Relaxed structures: Cd2ZnSTe2

In Cd2ZnSTe2, a fraction x of the S atoms was replaced by Se. Every composition used one cell of 12 atoms with 2 of these sites, and the atoms and the lattice relaxed.

Cd2ZnSTe2 (Imm2), relaxed in LDA:
{"group": "Imm2", "cell": {"a": 4.239, "b": 4.302, "c": 18.159}, "sites": [["Cd", "2a", 0, 0, 0.352], ["Cd", "2a", 0, 0, 0.6627], ["S", "2b", 0, 0.5, 0.4255], ["Te", "2b", 0, 0.5, 0.0667], ["Te", "2b", 0, 0.5, 0.7559], ["Zn", "2a", 0, 0, 0.9872]]}
